Trigonal GaB2NSb2 from first principles

This crystal was built from GaB2NAs2 (P3m1; itself made from BAs by substitution) by replacing As by Sb.

How was it computed?
r2SCAN: meta-GGA DFT (our DFT code), gave the structure
HSE06: hybrid DFT (our DFT code), relaxed for itself
PBEsol: plane-wave DFT (our DFT code), relaxed for itself

Computing times, on virtual CPUs of a shared AMD EPYC server
Method | k-points | One run
r2SCAN (our DFT code) | 13×13×5 | 63 s on 1 CPU
r2SCAN (VASP) | 13×13×5 | not given
PBEsol (our DFT code) | 13×13×5 | 40 s on 1 CPU
MS2 (GPAW) | 13×13×5 | not given
HSE06 (our DFT code) | 12×12×5 | 60 s on 8 CPUs
HISS (our DFT code) | 12×12×5 | 71 s on 6 CPUs
RPA@r2SCAN (VASP) | n/a | not given
One run is the wall time to compute the 6-atom cell from scratch, at fixed geometry with those k-points, plus any analysis of its bands, orbitals and charges, which differs between methods. The RPA's time for a cell covers about twenty starts of its program, on the primitive cell and several k-meshes, which count as one run.

HSE06 tends to make a metal's bands too wide and its moments too large, so a GGA is often nearer to measurement. The density of states is a broadened average over interpolated bands, and can be 20% or more from the value at the Fermi level itself.

What does the calculation predict?
Property | r2SCAN | HSE06 | PBEsol
Formation energy (eV/atom) | 0.153 | 0.175 | 0.172
Volume per atom (Å³) | 16.23 | 16.03 | 16.04
Bulk modulus (GPa) | 104 | 110 | 103
Density of states at E_F (states/eV per atom) | 0.07 | 0.06 | 0.09
Shear modulus (GPa) | 73 | 79 | 68
Debye temperature from elasticity (K) | 457 | 473 | 439

It has no band gap in r2SCAN. It has none in HSE06 or HISS either. The machine-learned potential SevenNet-0 disagrees on the shear modulus, giving 22 GPa.

What is known of its stability?
At 0 K, PBEsol finds no imaginary vibration at the zone centre. In r2SCAN it is unstable against its elements. The RPA's numerical error is about 5 meV per atom in a crystal with a clear gap and 15 in one without, or at times three times that, so it doesn't resolve smaller differences. In RPA@r2SCAN (VASP), at the r2SCAN geometry, this crystal's formation energy from the elements is 0.117 eV/atom.

Where are the atoms?
data_GaB2NSb2
_symmetry_space_group_name_H-M 'P3m1'
_symmetry_Int_Tables_number 156
_cell_length_a 3.573
_cell_length_b 3.573
_cell_length_c 8.809
_cell_angle_alpha 90
_cell_angle_beta 90
_cell_angle_gamma 120
loop_
_atom_site_label
_atom_site_fract_x
_atom_site_fract_y
_atom_site_fract_z
B1 0 0 0.2361
B2 0.3333 0.6667 0.8748
N1 0.3333 0.6667 0.6991
Ga1 0.6667 0.3333 0.632
Sb1 0 0 0.9797
Sb2 0.6667 0.3333 0.3283